Relaxed structures: Ni3Ge4

Films of Ni3Ge4 with (001) faces were cut to different thicknesses. Each has the bulk's composition, and bare surfaces. The in-plane lattice was held at the bulk's, and all atoms relaxed.

The (001) surface of Ni3Ge4 (C2/m), 4.7 Å film, relaxed in r2SCAN:
7
Lattice="3.7394 0 0 -1.8697 5.5999 0 0 0 16.0951" pbc="T T F"
Ni 1.87 2.439 6.708
Ge 0 3.92 6.722
Ge 0 1.02 7.029
Ni 1.87 4.455 8.048
Ge 1.87 2.291 9.066
Ni 0 0.872 9.387
Ge 0 4.991 9.373

The (001) surface of Ni3Ge4 (C2/m), 4.7 Å film, relaxed in PBEsol:
7
Lattice="3.7308 0 0 -1.8654 5.5727 0 0 0 16.0951" pbc="T T F"
Ni 1.865 2.421 6.713
Ge 0 3.903 6.721
Ge 0 1.004 7.017
Ni 1.865 4.434 8.048
Ge 1.865 2.291 9.078
Ni 0 0.874 9.383
Ge 0 4.965 9.374

The (001) surface of Ni3Ge4 (C2/m), 9.3 Å film, relaxed in r2SCAN:
14
Lattice="3.7394 0 0 -1.8697 5.5999 0 0 0 20.7678" pbc="T T F"
Ni 1.87 2.379 6.626
Ge 0 3.85 6.697
Ge 0 0.969 7.105
Ni 1.87 4.416 8.035
Ge 1.87 2.215 8.922
Ge 0 4.816 9.523
Ni 0 0.809 9.58
Ni 1.87 1.358 11.188
Ge 0 2.951 11.245
Ge 1.87 5.552 11.846
Ni 1.87 3.35 12.733
Ge 1.87 1.198 13.662
Ge 0 3.917 14.071
Ni 1.87 5.387 14.142

The (001) surface of Ni3Ge4 (C2/m), 9.3 Å film, relaxed in PBEsol:
14
Lattice="3.7308 0 0 -1.8654 5.5727 0 0 0 20.7678" pbc="T T F"
Ni 1.865 2.4 6.631
Ge 0 3.876 6.704
Ge 0 0.99 7.104
Ni 1.865 4.426 8.051
Ge 1.865 2.244 8.94
Ge 0 4.814 9.534
Ni 0 0.848 9.577
Ni 1.865 1.308 11.191
Ge 0 2.915 11.234
Ge 1.865 5.484 11.828
Ni 1.865 3.303 12.717
Ge 1.865 1.166 13.664
Ge 0 3.853 14.064
Ni 1.865 5.329 14.137

The (001) surface of Ni3Ge4 (C2/m), 14.0 Å film, relaxed in r2SCAN:
21
Lattice="3.7394 0 0 -1.8697 5.5999 0 0 0 25.4405" pbc="T T F"
Ni 1.87 2.385 6.607
Ge 0 3.865 6.676
Ge 0 0.97 7.083
Ni 1.87 4.422 8.027
Ge 1.87 2.216 8.903
Ge 0 4.815 9.512
Ni 0 0.819 9.562
Ni 1.87 1.303 11.161
Ge 0 2.928 11.203
Ge 1.87 5.5 11.877
Ni 1.87 3.311 12.72
Ge 1.87 1.122 13.563
Ge 0 3.694 14.238
Ni 1.87 5.319 14.28
Ni 1.87 0.204 15.878
Ge 0 1.807 15.929
Ge 1.87 4.406 16.537
Ni 1.87 2.2 17.414
Ge 1.87 0.052 18.357
Ge 0 2.757 18.764
Ni 1.87 4.237 18.834

The (001) surface of Ni3Ge4 (C2/m), 14.0 Å film, relaxed in PBEsol:
21
Lattice="3.7308 0 0 -1.8654 5.5727 0 0 0 25.4405" pbc="T T F"
Ni 1.865 2.419 6.625
Ge 0 3.903 6.697
Ge 0 1.006 7.091
Ni 1.865 4.448 8.052
Ge 1.865 2.263 8.932
Ge 0 4.831 9.532
Ni 0 0.87 9.568
Ni 1.865 1.291 11.172
Ge 0 2.921 11.215
Ge 1.865 5.466 11.864
Ni 1.865 3.295 12.72
Ge 1.865 1.124 13.576
Ge 0 3.668 14.226
Ni 1.865 5.299 14.269
Ni 1.865 0.147 15.872
Ge 0 1.759 15.908
Ge 1.865 4.327 16.509
Ni 1.865 2.142 17.388
Ge 1.865 0.011 18.349
Ge 0 2.687 18.744
Ni 1.865 4.17 18.816
